Relaxed structures: CeLaTa2S2

In CeLaTa2S2, one Ce atom in 4 was replaced by Sc or Hf. All runs used one cell of 24 atoms, in which the atoms and the lattice relaxed.

Sc substituting for Ce in CeLaTa2S2 (P4mm), 1 in 4, spin-polarized, relaxed in PBE (VASP):
{"group": "I4mm", "cell": {"a": 7.764, "c": 18.83}, "sites": [["Ce", "2a", 0, 0, 0.8391], ["Ce", "4b", 0, 0.5, 0.3374], ["La", "8c", 0.2481, 0.2481, 0.1386], ["S", "2a", 0, 0, 0.206], ["S", "2a", 0, 0, 0.688], ["S", "4b", 0, 0.5, 0.1882], ["S", "8c", 0.2444, 0.2444, 0.3785], ["Sc", "2a", 0, 0, 0.3457], ["Ta", "8d", 0, 0.2491, 0.4758], ["Ta", "8d", 0, 0.2507, 0.9746]]}
